Relaxed structures: PtNiGeSi

Films of PtNiGeSi with (100) faces were cut to different thicknesses. Each has the bulk's composition, and bare surfaces. Indices refer to the conventional cell of the ordered crystal (Pmn21). The in-plane lattice was held at the bulk's, and all atoms relaxed.

PtNiGeSi (Pmn21), relaxed in PBE (VASP):
{"group": "Pmn2_1", "cell": {"a": 3.564, "b": 5.524, "c": 5.96}, "sites": [["Ge", "2a", 0, 0.4278, 0.09], ["Ni", "2a", 0, 0.7589, 0.8083], ["Pt", "2a", 0, 0.2394, 0.6883], ["Si", "2a", 0, 0.9343, 0.4135]]}

The (100) surface of PtNiGeSi (Pmn21), 3.6 Å film, relaxed in PBE (VASP):
8
Lattice="5.5242 0 0 0 5.9603 0 0 0 14.7841" pbc="T T F"
Ge 2.762 2.981 5.911
Si 0 5.959 6.225
Ni 1.38 1.49 7.391
Pt 4.124 1.49 7.39
Pt 1.4 4.47 7.394
Ni 4.145 4.47 7.393
Si 0 2.979 8.559
Ge 2.763 0.001 8.873

The (100) surface of PtNiGeSi (Pmn21), 5.4 Å film, relaxed in PBE (VASP):
12
Lattice="5.5242 0 0 0 5.9603 0 0 0 16.5681" pbc="T T F"
Ge 2.397 2.521 6.513
Si 5.093 0.315 6.642
Pt 1.387 4.816 6.581
Ni 4.21 4.169 6.831
Ni 1.312 1.233 8.284
Pt 4.203 1.869 8.284
Si 0.415 3.476 8.284
Ge 3.027 5.541 8.284
Ni 4.21 4.169 9.737
Si 5.093 0.315 9.926
Pt 1.387 4.816 9.987
Ge 2.397 2.521 10.055

The (100) surface of PtNiGeSi (Pmn21), 7.1 Å film, relaxed in PBE (VASP):
16
Lattice="5.5242 0 0 0 5.9603 0 0 0 18.3522" pbc="T T F"
Ge 2.323 2.488 6.436
Si 5.084 0.29 6.616
Pt 1.413 4.83 6.638
Ni 4.177 4.178 6.819
Pt 4.198 1.861 8.166
Ni 1.308 1.201 8.298
Si 0.385 3.498 8.287
Ge 3.069 5.496 8.384
Ge 2.456 2.516 9.968
Si 5.14 0.518 10.065
Ni 4.216 4.181 10.054
Pt 1.326 4.841 10.186
Ni 1.347 1.198 11.533
Pt 4.111 1.849 11.714
Si 0.44 3.27 11.736
Ge 3.202 5.468 11.916
